Relaxed structures: Sr5O4

In Sr5O4, one Sr atom in 20 (5-fold site) was replaced by Ca, Ba or W. All runs used one cell of 36 atoms, in which the atoms and the lattice relaxed.

Sr5O4 (I4/m), relaxed in PBEsol:
{"group": "I4/m", "cell": {"a": 8.25, "c": 5.192}, "sites": [["O", "8h", 0.1011, 0.6989, 0], ["Sr", "2a", 0, 0, 0], ["Sr", "8h", 0.1097, 0.6886, 0.5]]}

Sr5O4 (I4/m), relaxed in r2SCAN+D3(BJ):
{"group": "I4/m", "cell": {"a": 8.287, "c": 5.212}, "sites": [["O", "8h", 0.1013, 0.6985, 0], ["Sr", "2a", 0, 0, 0], ["Sr", "8h", 0.1092, 0.6894, 0.5]]}

Sr5O4 (I4/m), relaxed in HISS:
{"group": "I4/m", "cell": {"a": 8.293, "c": 5.209}, "sites": [["O", "8h", 0.1012, 0.6984, 0], ["Sr", "2a", 0, 0, 0], ["Sr", "8h", 0.1101, 0.6886, 0.5]]}

Ca substituting for Sr (5-fold site) in Sr5O4 (I4/m), 1 in 20, relaxed in r2SCAN:
36
Lattice="0.0036 8.3022 -5.2138 8.2977 0.0036 5.2138 8.2977 0.0036 -5.2138" pbc="T T T"
Sr 7.393 5.721 -7.823
Sr 10.885 7.413 -7.841
O 9.196 2.466 -5.214
Sr 6.73 3.243 -5.214
Sr 9.887 5.054 -5.214
O 7.468 5.798 -5.214
Sr 5.054 6.745 -5.214
Sr 13.371 6.753 -5.214
O 10.799 7.476 -5.214
O 2.522 7.557 -5.214
Sr 8.318 8.293 -5.214
O 11.593 1.64 -2.678
Sr 5.7 0.918 -2.586
Sr 9.224 2.575 -2.631
O 6.649 3.312 -2.611
O 14.947 3.316 -2.602
Sr 4.147 4.144 -2.576
Sr 12.445 4.147 -2.638
O 1.653 4.994 -2.611
O 9.95 4.997 -2.603
Sr 7.393 5.721 -2.605
O 4.988 6.647 -2.602
O 13.286 6.651 -2.612
Sr 10.885 7.413 -2.587
O 3.296 1.637 -2.536
Sr 0.024 0.019 0
O 5.714 0.861 0
O 14.074 0.863 0
Ca 3.232 1.537 0
Sr 11.539 1.576 0
O 9.151 2.508 0
Sr 6.721 3.228 0
Sr 9.864 5.053 0
O 7.465 5.797 0
Sr 5.7 0.918 2.586
Sr 9.224 2.575 2.631

Ca substituting for Sr (5-fold site) in Sr5O4 (I4/m), 1 in 20, relaxed in PBEsol:
36
Lattice="0.0037 8.2261 -5.1733 8.2211 0.0037 5.1733 8.2211 0.0037 -5.1733" pbc="T T T"
Sr 7.325 5.666 -7.762
Sr 10.787 7.345 -7.779
O 9.113 2.441 -5.173
Sr 6.67 3.213 -5.173
Sr 9.793 5.008 -5.173
O 7.4 5.751 -5.173
Sr 5.007 6.684 -5.173
Sr 13.246 6.692 -5.173
O 10.691 7.409 -5.173
O 2.493 7.487 -5.173
Sr 8.241 8.219 -5.173
O 11.487 1.628 -2.659
Sr 5.646 0.909 -2.566
Sr 9.139 2.555 -2.609
O 6.587 3.281 -2.59
O 14.809 3.285 -2.583
Sr 4.109 4.106 -2.555
Sr 12.33 4.11 -2.618
O 1.639 4.948 -2.59
O 9.86 4.952 -2.583
Sr 7.325 5.666 -2.585
O 4.943 6.585 -2.582
O 13.164 6.589 -2.592
Sr 10.787 7.345 -2.568
O 3.266 1.624 -2.515
Sr 0.023 0.016 0
O 5.661 0.855 0
O 13.951 0.852 0
Ca 3.201 1.518 0
Sr 11.433 1.562 0
O 9.065 2.481 0
Sr 6.662 3.201 0
Sr 9.773 5.008 0
O 7.395 5.747 0
Sr 5.646 0.909 2.566
Sr 9.139 2.555 2.609

Ca substituting for Sr (5-fold site) in Sr5O4 (I4/m), 1 in 20, relaxed in r2SCAN+D3(BJ):
36
Lattice="0.0035 8.2624 -5.1921 8.2574 0.0035 5.1921 8.2574 0.0035 -5.1921" pbc="T T T"
Sr 7.361 5.698 -7.791
Sr 10.827 7.381 -7.808
O 9.155 2.456 -5.192
Sr 6.694 3.233 -5.192
Sr 9.843 5.025 -5.192
O 7.431 5.771 -5.192
Sr 5.024 6.707 -5.192
Sr 13.3 6.715 -5.192
O 10.747 7.439 -5.192
O 2.509 7.518 -5.192
Sr 8.275 8.254 -5.192
O 11.538 1.634 -2.668
Sr 5.677 0.908 -2.577
Sr 9.174 2.559 -2.619
O 6.618 3.295 -2.6
O 14.876 3.298 -2.592
Sr 4.127 4.123 -2.565
Sr 12.384 4.126 -2.627
O 1.644 4.972 -2.599
O 9.902 4.975 -2.593
Sr 7.361 5.698 -2.593
O 4.964 6.614 -2.59
O 13.221 6.618 -2.602
Sr 10.827 7.381 -2.576
O 3.28 1.63 -2.524
Sr 0.022 0.018 0
O 5.682 0.859 0
O 14.009 0.856 0
Ca 3.222 1.534 0
Sr 11.486 1.574 0
O 9.106 2.495 0
Sr 6.684 3.217 0
Sr 9.822 5.026 0
O 7.427 5.769 0
Sr 5.677 0.908 2.577
Sr 9.174 2.559 2.619

Ca substituting for Sr (5-fold site) in Sr5O4 (I4/m), 1 in 20, relaxed in HISS:
36
Lattice="0.0029 8.2677 -5.1905 8.2654 0.0029 5.1905 8.2654 0.0029 -5.1905" pbc="T T T"
Sr 7.36 5.695 -7.784
Sr 10.844 7.379 -7.802
O 9.161 2.462 -5.19
Sr 6.706 3.223 -5.19
Sr 9.844 5.034 -5.19
O 7.44 5.772 -5.19
Sr 5.034 6.718 -5.19
Sr 13.322 6.725 -5.19
O 10.759 7.445 -5.19
O 2.514 7.519 -5.19
Sr 8.284 8.26 -5.19
O 11.549 1.634 -2.664
Sr 5.678 0.915 -2.572
Sr 9.189 2.566 -2.614
O 6.623 3.297 -2.599
O 14.888 3.3 -2.591
Sr 4.13 4.126 -2.568
Sr 12.396 4.129 -2.623
O 1.646 4.973 -2.599
O 9.911 4.976 -2.592
Sr 7.36 5.695 -2.596
O 4.967 6.618 -2.589
O 13.233 6.621 -2.601
Sr 10.844 7.379 -2.579
O 3.283 1.631 -2.527
Sr 0.023 0.017 0
O 5.698 0.854 0
O 14.015 0.859 0
Ca 3.214 1.532 0
Sr 11.493 1.567 0
O 9.111 2.495 0
Sr 6.698 3.215 0
Sr 9.823 5.038 0
O 7.43 5.766 0
Sr 5.678 0.915 2.572
Sr 9.189 2.566 2.614

Ba substituting for Sr (5-fold site) in Sr5O4 (I4/m), 1 in 20, relaxed in r2SCAN:
36
Lattice="-0.0029 8.3653 -5.252 8.3609 -0.0029 5.252 8.3609 -0.0029 -5.252" pbc="T T T"
Sr 7.431 5.758 -7.87
Sr 10.965 7.407 -7.854
O 9.145 2.607 -5.252
Sr 6.773 3.259 -5.252
Sr 9.914 5.101 -5.252
O 7.513 5.858 -5.252
Sr 5.108 6.782 -5.252
Sr 13.445 6.773 -5.252
O 2.533 7.402 -5.252
O 10.881 7.515 -5.252
Sr 16.669 8.319 -5.252
O 3.364 1.696 -2.706
Sr 10.965 7.407 -2.65
Sr 5.77 0.913 -2.636
Sr 9.256 2.618 -2.597
O 6.703 3.337 -2.618
O 15.064 3.334 -2.634
Sr 4.18 4.178 -2.647
Sr 12.541 4.175 -2.605
O 1.658 5.024 -2.62
O 10.019 5.021 -2.632
Sr 7.431 5.758 -2.634
O 5.036 6.727 -2.632
O 13.396 6.724 -2.62
O 11.724 1.693 -2.547
Sr 8.362 0.004 0
O 5.933 0.83 0
O 14.231 0.826 0
Ba 3.213 1.572 0
Sr 11.625 1.573 0
O 9.192 2.52 0
Sr 6.782 3.269 0
Sr 9.937 5.095 0
O 7.513 5.86 0
Sr 5.77 0.913 2.636
Sr 9.256 2.618 2.597

Ba substituting for Sr (5-fold site) in Sr5O4 (I4/m), 1 in 20, relaxed in PBEsol:
36
Lattice="-0.0042 8.2766 -5.2139 8.2777 -0.0042 5.2139 8.2777 -0.0042 -5.2139" pbc="T T T"
Sr 7.358 5.696 -7.817
Sr 10.854 7.333 -7.801
O 9.052 2.574 -5.214
Sr 6.706 3.229 -5.214
Sr 9.812 5.044 -5.214
O 7.434 5.789 -5.214
Sr 5.057 6.715 -5.214
Sr 13.309 6.704 -5.214
O 2.508 7.329 -5.214
O 10.778 7.429 -5.214
Sr 16.507 8.235 -5.214
O 3.327 1.682 -2.688
Sr 5.711 0.901 -2.62
Sr 9.164 2.585 -2.582
O 6.625 3.301 -2.599
O 14.903 3.297 -2.615
Sr 4.137 4.134 -2.627
Sr 12.415 4.13 -2.587
O 1.649 4.969 -2.601
O 9.927 4.964 -2.613
Sr 7.358 5.696 -2.611
O 4.983 6.643 -2.611
O 13.261 6.639 -2.603
Sr 10.854 7.333 -2.627
O 11.605 1.678 -2.526
Sr 8.279 0.001 0
O 5.872 0.822 0
O 14.086 0.817 0
Ba 3.193 1.558 0
Sr 11.508 1.552 0
O 9.103 2.492 0
Sr 6.716 3.23 0
Sr 9.834 5.037 0
O 7.438 5.796 0
Sr 5.711 0.901 2.62
Sr 9.164 2.585 2.582

Ba substituting for Sr (5-fold site) in Sr5O4 (I4/m), 1 in 20, relaxed in r2SCAN+D3(BJ):
36
Lattice="-0.0036 8.325 -5.2293 8.3228 -0.0036 5.2293 8.3228 -0.0036 -5.2293" pbc="T T T"
Sr 7.403 5.735 -7.837
Sr 10.909 7.379 -7.82
O 9.1 2.59 -5.229
Sr 6.735 3.25 -5.229
Sr 9.873 5.073 -5.229
O 7.477 5.826 -5.229
Sr 5.081 6.745 -5.229
Sr 13.38 6.735 -5.229
O 2.52 7.367 -5.229
O 10.832 7.477 -5.229
Sr 16.596 8.283 -5.229
O 3.346 1.686 -2.694
Sr 5.75 0.904 -2.624
Sr 9.21 2.598 -2.586
O 6.669 3.32 -2.606
O 14.992 3.316 -2.623
Sr 4.161 4.16 -2.635
Sr 12.484 4.156 -2.594
O 1.652 4.999 -2.607
O 9.974 4.995 -2.622
Sr 7.403 5.735 -2.621
O 5.012 6.691 -2.621
O 13.335 6.687 -2.608
Sr 10.909 7.379 -2.638
O 11.669 1.682 -2.536
Sr 8.326 0.004 0
O 5.904 0.827 0
O 14.161 0.823 0
Ba 3.205 1.569 0
Sr 11.578 1.569 0
O 9.152 2.508 0
Sr 6.746 3.258 0
Sr 9.896 5.064 0
O 7.477 5.827 0
Sr 5.75 0.904 2.624
Sr 9.21 2.598 2.586

Ba substituting for Sr (5-fold site) in Sr5O4 (I4/m), 1 in 20, relaxed in HISS:
36
Lattice="-0.001 8.3386 -5.2303 8.3306 -0.001 5.2303 8.3306 -0.001 -5.2303" pbc="T T T"
Sr 7.403 5.74 -7.849
Sr 10.924 7.382 -7.827
O 9.118 2.588 -5.23
Sr 6.754 3.253 -5.23
Sr 9.878 5.098 -5.23
O 7.477 5.832 -5.23
Sr 5.104 6.758 -5.23
Sr 13.396 6.754 -5.23
O 2.502 7.395 -5.23
O 10.847 7.487 -5.23
O 3.35 1.688 -2.69
Sr 5.751 0.914 -2.638
Sr 9.229 2.614 -2.595
O 6.681 3.327 -2.608
O 15.012 3.326 -2.622
Sr 4.169 4.165 -2.637
Sr 12.499 4.164 -2.593
O 1.647 5.01 -2.609
O 9.978 5.009 -2.621
Sr 7.403 5.74 -2.612
O 5.016 6.71 -2.624
O 13.347 6.709 -2.606
Sr 10.924 7.382 -2.633
O 11.681 1.687 -2.54
Sr 8.326 0.008 0
O 5.9 0.835 0
O 14.183 0.823 0
Ba 3.222 1.563 0
Sr 11.571 1.57 0
O 9.165 2.524 0
Sr 6.762 3.254 0
Sr 9.903 5.081 0
O 7.493 5.843 0
Sr 8.29 8.3 0
Sr 5.751 0.914 2.638
Sr 9.229 2.614 2.595

W substituting for Sr (5-fold site) in Sr5O4 (I4/m), 1 in 20, spin-polarized, relaxed in r2SCAN:
36
Lattice="0.0654 8.4321 -5.1392 8.2078 0.0655 5.1392 8.2078 0.0655 -5.1392" pbc="T T T"
Sr 10.831 7.583 -7.814
Sr 7.359 5.862 -7.698
O 9.278 2.533 -5.139
Sr 6.656 3.347 -5.139
Sr 9.897 5.168 -5.139
O 7.462 5.945 -5.139
Sr 4.984 6.925 -5.139
Sr 13.352 7.069 -5.139
O 2.452 7.229 -5.139
O 10.751 7.742 -5.139
Sr 0.272 8.427 -5.139
Sr 8.404 8.427 -5.139
O 11.466 1.78 -2.918
Sr 12.335 4.314 -2.73
Sr 9.154 2.679 -2.63
O 6.591 3.425 -2.564
O 14.798 3.491 -2.575
O 9.889 5.12 -2.604
Sr 7.359 5.862 -2.58
O 4.999 6.856 -2.573
O 13.207 6.922 -2.566
Sr 5.619 1.01 -2.521
O 1.682 5.054 -2.535
Sr 10.831 7.583 -2.464
Sr 4.127 4.248 -2.409
O 3.258 1.715 -2.221
O 5.274 1.063 0
O 13.877 1.066 0
Sr 11.428 1.687 0
W 3.273 1.86 0
O 9.048 2.511 0
Sr 6.627 3.34 0
Sr 9.788 5.077 0
O 7.416 5.895 0
Sr 5.619 1.01 2.521
Sr 9.154 2.679 2.63

W substituting for Sr (5-fold site) in Sr5O4 (I4/m), 1 in 20, spin-polarized, relaxed in PBEsol (doubtful):
36
Lattice="0.0364 8.2491 -5.1091 8.1233 0.0365 5.1091 8.1233 0.0365 -5.1091" pbc="T T T"
Sr 10.682 7.412 -7.779
Sr 7.27 5.711 -7.654
O 9.199 2.452 -5.109
Sr 6.593 3.252 -5.109
Sr 9.752 5.02 -5.109
O 7.347 5.775 -5.109
Sr 4.91 6.762 -5.109
Sr 13.149 6.845 -5.109
O 2.42 7.183 -5.109
O 10.639 7.464 -5.109
Sr 8.275 8.224 -5.109
O 11.355 1.708 -2.949
Sr 12.198 4.192 -2.669
Sr 9.067 2.595 -2.627
O 6.51 3.334 -2.557
O 14.634 3.37 -2.552
O 9.771 5.006 -2.57
Sr 7.27 5.711 -2.565
O 13.018 6.658 -2.577
Sr 5.554 0.977 -2.506
O 1.647 4.969 -2.539
O 4.894 6.621 -2.532
Sr 4.074 4.156 -2.44
Sr 10.682 7.412 -2.44
O 3.232 1.671 -2.16
Sr 0.161 0.022 0
O 13.777 0.922 0
O 5.237 1.013 0
Sr 11.305 1.604 0
W 3.266 1.843 0
O 8.955 2.424 0
Sr 6.568 3.219 0
Sr 9.667 4.96 0
O 7.272 5.707 0
Sr 5.554 0.977 2.506
Sr 9.067 2.595 2.627

W substituting for Sr (5-fold site) in Sr5O4 (I4/m), 1 in 20, spin-polarized, relaxed in r2SCAN+D3(BJ):
36
Lattice="0.0655 8.3846 -5.119 8.1601 0.0656 5.119 8.1601 0.0656 -5.119" pbc="T T T"
Sr 10.759 7.552 -7.781
Sr 7.322 5.835 -7.67
O 9.232 2.515 -5.119
Sr 6.62 3.34 -5.119
Sr 9.848 5.14 -5.119
O 7.416 5.912 -5.119
Sr 4.95 6.877 -5.119
Sr 13.264 7.025 -5.119
O 2.437 7.202 -5.119
O 10.684 7.697 -5.119
Sr 0.249 8.379 -5.119
Sr 8.332 8.386 -5.119
O 11.4 1.763 -2.902
Sr 12.264 4.292 -2.718
Sr 9.095 2.662 -2.616
O 6.558 3.405 -2.555
O 14.718 3.471 -2.564
O 9.831 5.094 -2.591
Sr 7.322 5.835 -2.568
O 4.969 6.814 -2.561
O 13.129 6.88 -2.558
Sr 5.594 0.999 -2.514
O 1.671 5.029 -2.528
Sr 10.759 7.552 -2.456
Sr 4.104 4.227 -2.401
O 3.24 1.697 -2.217
O 5.273 1.044 0
O 13.818 1.054 0
Sr 11.365 1.682 0
W 3.259 1.841 0
O 8.992 2.497 0
Sr 6.577 3.327 0
Sr 9.736 5.048 0
O 7.374 5.872 0
Sr 5.594 0.999 2.514
Sr 9.095 2.662 2.616

W substituting for Sr (5-fold site) in Sr5O4 (I4/m), 1 in 20, spin-polarized, relaxed in HISS:
36
Lattice="0.0616 8.3981 -5.1204 8.194 0.0616 5.1204 8.194 0.0616 -5.1204" pbc="T T T"
Sr 10.809 7.546 -7.782
Sr 7.339 5.834 -7.671
O 9.262 2.522 -5.12
Sr 6.643 3.324 -5.12
Sr 9.869 5.151 -5.12
O 7.445 5.915 -5.12
Sr 4.974 6.896 -5.12
Sr 13.322 7.029 -5.12
O 2.444 7.22 -5.12
O 10.731 7.706 -5.12
Sr 0.252 8.384 -5.12
Sr 8.384 8.393 -5.12
O 11.447 1.775 -2.883
Sr 12.312 4.291 -2.706
Sr 9.137 2.664 -2.618
O 6.581 3.405 -2.557
O 14.775 3.467 -2.563
O 9.871 5.093 -2.595
Sr 7.339 5.834 -2.57
O 4.984 6.819 -2.566
O 13.178 6.881 -2.555
Sr 5.61 1.001 -2.509
O 1.677 5.032 -2.525
Sr 10.809 7.546 -2.459
Sr 4.118 4.229 -2.414
O 3.253 1.713 -2.237
O 5.301 1.052 0
O 13.846 1.053 0
Sr 11.406 1.675 0
W 3.264 1.84 0
O 9.039 2.504 0
Sr 6.618 3.32 0
Sr 9.767 5.062 0
O 7.406 5.881 0
Sr 5.61 1.001 2.509
Sr 9.137 2.664 2.618
